Relaxed structures: InGa3As4

In InGa3As4, every As atom was replaced by N or Sb. Each began in the structure of InGa3As4, and the atoms and the lattice relaxed within its symmetry.

InGa3As4 (P-4m2), relaxed in r2SCAN (our DFT code):
{"group": "P-4m2", "cell": {"a": 4.078, "c": 11.598}, "sites": [["As", "2g", 0, 0.5, 0.3798], ["As", "2g", 0, 0.5, 0.8598], ["Ga", "1d", 0, 0, 0.5], ["Ga", "2f", 0.5, 0.5, 0.2593], ["In", "1a", 0, 0, 0]]}

InGa3As4 (P-4m2), relaxed in PBEsol+D3(BJ) (VASP):
{"group": "P-4m2", "cell": {"a": 4.033, "c": 11.458}, "sites": [["As", "2g", 0, 0.5, 0.3798], ["As", "2g", 0, 0.5, 0.8598], ["Ga", "1d", 0, 0, 0.5], ["Ga", "2f", 0.5, 0.5, 0.2594], ["In", "1a", 0, 0, 0]]}

InGa3As4 (P-4m2), relaxed in OFR2 (VASP):
{"group": "P-4m2", "cell": {"a": 4.06, "c": 11.537}, "sites": [["As", "2g", 0, 0.5, 0.3799], ["As", "2g", 0, 0.5, 0.8596], ["Ga", "1d", 0, 0, 0.5], ["Ga", "2f", 0.5, 0.5, 0.2596], ["In", "1a", 0, 0, 0]]}

InGa3As4 (P-4m2), relaxed in MS2 (VASP):
{"group": "P-4m2", "cell": {"a": 4.056, "c": 11.657}, "sites": [["As", "2g", 0, 0.5, 0.3795], ["As", "2g", 0, 0.5, 0.8599], ["Ga", "1d", 0, 0, 0.5], ["Ga", "2f", 0.5, 0.5, 0.2588], ["In", "1a", 0, 0, 0]]}

InGa3N4 (P-4m2), relaxed in r2SCAN (our DFT code):
{"group": "P-4m2", "cell": {"a": 3.258, "c": 9.301}, "sites": [["Ga", "1d", 0, 0, 0.5], ["Ga", "2f", 0.5, 0.5, 0.2645], ["In", "1a", 0, 0, 0], ["N", "2g", 0, 0.5, 0.3824], ["N", "2g", 0, 0.5, 0.852]]}

InGa3N4 (P-4m2), relaxed in OFR2 (VASP):
{"group": "P-4m2", "cell": {"a": 3.258, "c": 9.302}, "sites": [["Ga", "1d", 0, 0, 0.5], ["Ga", "2f", 0.5, 0.5, 0.2644], ["In", "1a", 0, 0, 0], ["N", "2g", 0, 0.5, 0.3823], ["N", "2g", 0, 0.5, 0.852]]}

InGa3Sb4 (P-4m2), relaxed in r2SCAN (our DFT code):
{"group": "P-4m2", "cell": {"a": 4.41, "c": 12.487}, "sites": [["Ga", "1d", 0, 0, 0.5], ["Ga", "2f", 0.5, 0.5, 0.2583], ["In", "1a", 0, 0, 0], ["Sb", "2g", 0, 0.5, 0.3792], ["Sb", "2g", 0, 0.5, 0.8618]]}

InGa3Sb4 (P-4m2), relaxed in PBEsol+D3(BJ) (VASP):
{"group": "P-4m2", "cell": {"a": 4.346, "c": 12.29}, "sites": [["Ga", "1d", 0, 0, 0.5], ["Ga", "2f", 0.5, 0.5, 0.2584], ["In", "1a", 0, 0, 0], ["Sb", "2g", 0, 0.5, 0.3792], ["Sb", "2g", 0, 0.5, 0.8617]]}

InGa3Sb4 (P-4m2), relaxed in OFR2 (VASP):
{"group": "P-4m2", "cell": {"a": 4.374, "c": 12.375}, "sites": [["Ga", "1d", 0, 0, 0.5], ["Ga", "2f", 0.5, 0.5, 0.2584], ["In", "1a", 0, 0, 0], ["Sb", "2g", 0, 0.5, 0.3793], ["Sb", "2g", 0, 0.5, 0.8616]]}

InGa3Sb4 (P-4m2), relaxed in MS2 (VASP):
{"group": "P-4m2", "cell": {"a": 4.395, "c": 12.395}, "sites": [["Ga", "1d", 0, 0, 0.5], ["Ga", "2f", 0.5, 0.5, 0.2599], ["In", "1a", 0, 0, 0], ["Sb", "2g", 0, 0.5, 0.3799], ["Sb", "2g", 0, 0.5, 0.861]]}
